Relaxed structures: ScIn2AlO6

In ScIn2AlO6, one Al atom in 4 was replaced by Zn, Ga or Cd. All runs used one cell of 40 atoms, in which the atoms and the lattice relaxed.

ScIn2AlO6 (R3), relaxed in PBE (VASP):
{"group": "R3", "cell": {"a": 5.328, "c": 14.169}, "sites": [["Al", "3a", 0, 0, 0.3488], ["In", "3a", 0, 0, 0.1342], ["In", "3a", 0, 0, 0.6399], ["O", "9b", 0.0008, 0.3807, 0.0837], ["O", "9b", 0.0615, 0.6945, 0.9238], ["Sc", "3a", 0, 0, 0.8548]]}

Zn substituting for Al in ScIn2AlO6 (R3), 1 in 4, spin-polarized, relaxed in PBE (VASP):
{"group": "R3", "cell": {"a": 10.705, "c": 14.273}, "sites": [["Al", "9b", 0.0005, 0.5002, 0.3491], ["In", "3a", 0, 0, 0.1358], ["In", "3a", 0, 0, 0.6409], ["In", "9b", 0.002, 0.502, 0.6407], ["In", "9b", 0.1676, 0.337, 0.4692], ["O", "9b", 0.0001, 0.3112, 0.0823], ["O", "9b", 0.0077, 0.1533, 0.25], ["O", "9b", 0.0139, 0.6491, 0.2584], ["O", "9b", 0.0169, 0.1966, 0.5902], ["O", "9b", 0.0252, 0.8585, 0.751], ["O", "9b", 0.1449, 0.6682, 0.7499], ["O", "9b", 0.1783, 0.6901, 0.0857], ["O", "9b", 0.1811, 0.4834, 0.5905], ["Sc", "3a", 0, 0, 0.8552], ["Sc", "9b", 0.166, 0.8312, 0.1883], ["Zn", "3a", 0, 0, 0.352]]}

Ga substituting for Al in ScIn2AlO6 (R3), 1 in 4, relaxed in PBE (VASP):
{"group": "R3", "cell": {"a": 10.687, "c": 14.224}, "sites": [["Al", "9b", 0.0002, 0.5, 0.3491], ["Ga", "3a", 0, 0, 0.3508], ["In", "3a", 0, 0, 0.1343], ["In", "3a", 0, 0, 0.6403], ["In", "9b", 0.0021, 0.5016, 0.6403], ["In", "9b", 0.1671, 0.3358, 0.4686], ["O", "9b", 0.0001, 0.3107, 0.0828], ["O", "9b", 0.0104, 0.1516, 0.2539], ["O", "9b", 0.014, 0.6497, 0.2576], ["O", "9b", 0.0168, 0.1969, 0.5902], ["O", "9b", 0.0245, 0.8576, 0.7506], ["O", "9b", 0.1442, 0.6676, 0.7501], ["O", "9b", 0.1722, 0.1493, 0.4181], ["O", "9b", 0.1814, 0.4834, 0.5904], ["Sc", "3a", 0, 0, 0.8548], ["Sc", "9b", 0.1663, 0.8327, 0.1884]]}

Cd substituting for Al in ScIn2AlO6 (R3), 1 in 4, spin-polarized, relaxed in PBE (VASP):
{"group": "R3", "cell": {"a": 10.772, "c": 14.383}, "sites": [["Al", "9b", 0.0013, 0.5007, 0.3497], ["Cd", "3a", 0, 0, 0.3547], ["In", "3a", 0, 0, 0.1348], ["In", "3a", 0, 0, 0.6415], ["In", "9b", 0.0073, 0.5051, 0.6417], ["In", "9b", 0.1686, 0.341, 0.4711], ["O", "9b", 0.0006, 0.3135, 0.0802], ["O", "9b", 0.0139, 0.649, 0.2601], ["O", "9b", 0.0169, 0.1955, 0.5891], ["O", "9b", 0.0267, 0.8604, 0.7512], ["O", "9b", 0.1478, 0.6696, 0.7491], ["O", "9b", 0.1551, 0.0001, 0.2442], ["O", "9b", 0.1644, 0.6901, 0.0878], ["O", "9b", 0.1827, 0.0324, 0.9236], ["Sc", "3a", 0, 0, 0.8546], ["Sc", "9b", 0.1645, 0.8303, 0.1903]]}
